Relaxed structures: HfWSi

In HfWSi, every W atom was replaced by Nb or Mo. Each began in the structure of HfWSi, and the atoms and the lattice relaxed within its symmetry.

HfWSi (Ima2), relaxed in r2SCAN (our DFT code):
{"group": "Ima2", "cell": {"a": 5.066, "b": 6.251, "c": 6.145}, "sites": [["Hf", "4b", 0.25, 0.155, 0.9054], ["Si", "4a", 0, 0, 0.2587], ["W", "4b", 0.25, 0.6772, 0.0859]]}

HfWSi (Ima2), relaxed in OFR2 (VASP):
{"group": "Ima2", "cell": {"a": 5.047, "b": 6.226, "c": 6.116}, "sites": [["Hf", "4b", 0.25, 0.1542, 0.9049], ["Si", "4a", 0, 0, 0.259], ["W", "4b", 0.25, 0.6773, 0.0861]]}

HfWSi (Ima2), relaxed in revTPSS (VASP):
{"group": "Ima2", "cell": {"a": 5.047, "b": 6.222, "c": 6.119}, "sites": [["Hf", "4b", 0.25, 0.1546, 0.9052], ["Si", "4a", 0, 0, 0.2586], ["W", "4b", 0.25, 0.6767, 0.0862]]}

HfWSi (Ima2), relaxed in vdW-DF-C09 (SIESTA):
{"group": "Ima2", "cell": {"a": 5.069, "b": 6.233, "c": 6.134}, "sites": [["Hf", "4b", 0.25, 0.154, 0.9044], ["Si", "4a", 0, 0, 0.2588], ["W", "4b", 0.25, 0.6758, 0.0868]]}

HfNbSi (Ima2), relaxed in OFR2 (VASP):
{"group": "Ima2", "cell": {"a": 5.13, "b": 6.323, "c": 6.298}, "sites": [["Hf", "4b", 0.25, 0.1558, 0.907], ["Nb", "4b", 0.25, 0.6643, 0.0888], ["Si", "4a", 0, 0, 0.2542]]}

HfNbSi (Ima2), relaxed in revTPSS (VASP):
{"group": "Ima2", "cell": {"a": 5.129, "b": 6.323, "c": 6.298}, "sites": [["Hf", "4b", 0.25, 0.156, 0.9072], ["Nb", "4b", 0.25, 0.6643, 0.0887], ["Si", "4a", 0, 0, 0.2541]]}

HfMoSi (Ima2), relaxed in r2SCAN (our DFT code):
{"group": "Ima2", "cell": {"a": 5.08, "b": 6.267, "c": 6.141}, "sites": [["Hf", "4b", 0.25, 0.1518, 0.9031], ["Mo", "4b", 0.25, 0.6795, 0.0857], ["Si", "4a", 0, 0, 0.2613]]}

HfMoSi (Ima2), relaxed in OFR2 (VASP):
{"group": "Ima2", "cell": {"a": 5.06, "b": 6.237, "c": 6.108}, "sites": [["Hf", "4b", 0.25, 0.1509, 0.9025], ["Mo", "4b", 0.25, 0.6795, 0.0858], ["Si", "4a", 0, 0, 0.2616]]}

HfMoSi (Ima2), relaxed in revTPSS (VASP):
{"group": "Ima2", "cell": {"a": 5.061, "b": 6.236, "c": 6.11}, "sites": [["Hf", "4b", 0.25, 0.1514, 0.9028], ["Mo", "4b", 0.25, 0.6789, 0.086], ["Si", "4a", 0, 0, 0.2612]]}

HfMoSi (Ima2), relaxed in vdW-DF-C09 (SIESTA):
{"group": "Ima2", "cell": {"a": 5.084, "b": 6.242, "c": 6.119}, "sites": [["Hf", "4b", 0.25, 0.1502, 0.9017], ["Mo", "4b", 0.25, 0.6783, 0.0867], ["Si", "4a", 0, 0, 0.2616]]}

HfNbSi (Ima2), held on the lattice of HfWSi, relaxed in r2SCAN (our DFT code):
{"group": "Ima2", "cell": {"a": 5.067, "b": 6.25, "c": 6.144}, "sites": [["Hf", "4b", 0.25, 0.1561, 0.9058], ["Nb", "4b", 0.25, 0.6644, 0.0899], ["Si", "4a", 0, 0, 0.2543]]}

HfNbSi (Ima2), held on the lattice of HfWSi, relaxed in PBEsol (our DFT code):
{"group": "Ima2", "cell": {"a": 5.055, "b": 6.215, "c": 6.111}, "sites": [["Hf", "4b", 0.25, 0.1552, 0.9053], ["Nb", "4b", 0.25, 0.6648, 0.09], ["Si", "4a", 0, 0, 0.2547]]}

HfNbSi (Ima2), held on the lattice of HfWSi, relaxed in OFR2 (VASP):
{"group": "Ima2", "cell": {"a": 5.047, "b": 6.226, "c": 6.116}, "sites": [["Hf", "4b", 0.25, 0.1556, 0.9054], ["Nb", "4b", 0.25, 0.6646, 0.0901], ["Si", "4a", 0, 0, 0.2545]]}

HfNbSi (Ima2), held on the lattice of HfWSi, relaxed in revTPSS (VASP):
{"group": "Ima2", "cell": {"a": 5.049, "b": 6.222, "c": 6.116}, "sites": [["Hf", "4b", 0.25, 0.1558, 0.9056], ["Nb", "4b", 0.25, 0.6646, 0.09], ["Si", "4a", 0, 0, 0.2544]]}
